Relaxed structures: Ta2NbCrN4

Biaxial strain was applied to Ta2NbCrN4 in the (11-20) plane. Positive strain is tensile. Indices refer to the conventional cell of the ordered crystal (P3m1). The atoms and the rest of the lattice relaxed, so that the only stress is the imposed one.

Ta2NbCrN4 (P3m1), spin-polarized, unstable to distortion according to a learned potential, relaxed in PBE (VASP):
{"group": "P3m1", "cell": {"a": 3.151, "c": 11.598}, "sites": [["Cr", "1c", "2/3", "1/3", 0.6948], ["N", "1a", 0, 0, 0.2671], ["N", "1a", 0, 0, 0.7326], ["N", "1c", "2/3", "1/3", 0.0059], ["N", "1c", "2/3", "1/3", 0.5275], ["Nb", "1a", 0, 0, 0.4385], ["Ta", "1a", 0, 0, 0.908], ["Ta", "1c", "2/3", "1/3", 0.1756]]}

Ta2NbCrN4 (P3m1), -0.75% biaxial strain in the (11-20) plane, spin-polarized, relaxed in PBE (VASP):
{"group": "Cm", "cell": {"a": 5.416, "b": 3.176, "c": 11.511, "beta": 90.0}, "sites": [["Cr", "2a", 0.1657, 0.5, 0.6957], ["N", "2a", 0.0013, 0, 0.7313], ["N", "2a", 0.0031, 0, 0.2669], ["N", "2a", 0.1639, 0.5, 0.5276], ["N", "2a", 0.1649, 0.5, 0.0056], ["Nb", "2a", 0.0005, 0, 0.4392], ["Ta", "2a", 0.0005, 0, 0.9077], ["Ta", "2a", 0.1669, 0.5, 0.176]]}

Ta2NbCrN4 (P3m1), -1.5% biaxial strain in the (11-20) plane, spin-polarized, relaxed in PBE (VASP):
{"group": "Cm", "cell": {"a": 5.375, "b": 3.206, "c": 11.424, "beta": 90.0}, "sites": [["Cr", "2a", 0.164, 0.5, 0.6966], ["N", "2a", 0.0023, 0, 0.7301], ["N", "2a", 0.0074, 0, 0.2668], ["N", "2a", 0.1602, 0.5, 0.5274], ["N", "2a", 0.1627, 0.5, 0.0053], ["Nb", "2a", 0.0013, 0, 0.4399], ["Ta", "2a", 0.001, 0, 0.9074], ["Ta", "2a", 0.1677, 0.5, 0.1765]]}

Ta2NbCrN4 (P3m1), -2.25% biaxial strain in the (11-20) plane, spin-polarized, relaxed in PBE (VASP):
{"group": "Cm", "cell": {"a": 5.334, "b": 3.239, "c": 11.337, "beta": 90.0}, "sites": [["Cr", "2a", 0.1617, 0.5, 0.6976], ["N", "2a", 0.0027, 0, 0.7287], ["N", "2a", 0.0131, 0, 0.2667], ["N", "2a", 0.1555, 0.5, 0.527], ["N", "2a", 0.1602, 0.5, 0.005], ["Nb", "2a", 0.0029, 0, 0.4406], ["Ta", "2a", 0.0014, 0, 0.9072], ["Ta", "2a", 0.1692, 0.5, 0.1771]]}

Ta2NbCrN4 (P3m1), -2.25% biaxial strain in the (11-20) plane, other dimensions held, spin-polarized, relaxed in PBE (VASP):
{"group": "Cm", "cell": {"a": 5.334, "b": 3.151, "c": 11.337, "beta": 90.0}, "sites": [["Cr", "2a", 0.1645, 0.5, 0.6968], ["N", "2a", 0.0014, 0, 0.729], ["N", "2a", 0.0063, 0, 0.2675], ["N", "2a", 0.1614, 0.5, 0.5291], ["N", "2a", 0.1636, 0.5, 0.0047], ["Nb", "2a", 0.0004, 0, 0.4401], ["Ta", "2a", 0.0006, 0, 0.9068], ["Ta", "2a", 0.1684, 0.5, 0.176]]}
